VMo4S4Se6 (P3m1)

VMo4S4Se6 was built from VSn4S4Se6 (P3m1; itself made from SnSe2 by substitution) by replacing Sn by Mo.

Method
We optimised the atoms and lattice with plane-wave rev-vdW-DF2 in VASP, keeping the symmetry. We then ran the hybrid HSE06 (VASP) on the result.

Computing times, on virtual CPUs of a shared Intel Xeon server
Method | k-points | One run
rev-vdW-DF2 (VASP) | 10×10×1 | not given
r2SCAN+rVV10 (VASP) | 10×10×1 | not given
MGGAC (VASP) | 10×10×1 | not given
HSE06 (VASP) | 6×6×1 | not given
PBEsol+DMFT (w2dynamics) | 12×12×1 | 21 min on 16 CPUs
One run is the wall time to compute the 15-atom cell from scratch, at fixed geometry with those k-points, plus any analysis of its bands, orbitals and charges, which differs between methods. DMFT's k-points and times are for primitive cells, which can have fewer atoms, and one run covers its bands and all the iterations of its loop.

The cell's proportions changed by 23% as it relaxed. A machine-learned potential finds that this structure, once disturbed, distorts and gains at least 84 meV per atom. The formation energy's elemental references include the S8 molecule. The density of states is a broadened average over interpolated bands, and can be 20% or more from the value at the Fermi level itself. The spins were started parallel, and another order may lie lower.

Structure
The crystal is trigonal, P3m1 (No. 156), with a = 3.240 Å, c = 31.500 Å. Its sites are S 1c (2/3, 1/3, 0.1481), 1b (1/3, 2/3, 0.0600), 1b (1/3, 2/3, 0.2395), 1b (1/3, 2/3, 0.8611); V 1a (0, 0, 0.1938); Se 1c (2/3, 1/3, 0.3326), 1c (2/3, 1/3, 0.5443), 1b (1/3, 2/3, 0.4429), 1c (2/3, 1/3, 0.7563), 1b (1/3, 2/3, 0.6547), 1c (2/3, 1/3, 0.9555); Mo 1a (0, 0, 0.0114), 1a (0, 0, 0.3878), 1a (0, 0, 0.5995), 1a (0, 0, 0.8125).

Properties
Property | Method and value
Formation energy (eV/atom) | rev-vdW-DF2 gives −0.633
Spin moment per atom (μB) | rev-vdW-DF2 gives 0.02, HSE06 gives 0.08
Volume per atom (Å³) | rev-vdW-DF2 gives 19.09
Density of states within 0.4 eV of E_F (states/eV per atom) | rev-vdW-DF2 gives 0.50

It has no band gap in rev-vdW-DF2, and the states at the Fermi level are mainly Mo d and V d. Dynamical mean-field theory (PBEsol+DMFT in w2dynamics; U = 3.2 eV and J = 0.53 eV on Mo d; U = 4.9 eV and J = 0.64 eV on V d; a static U of 3 eV on S p and 3 eV on Se p) describes the paramagnet at 600 K. Such results depend on U and J, and some true Mott insulators stay metals. The paramagnet is a Fermi liquid. It has a mass enhancement of 1.3 and no large unscreened d moment.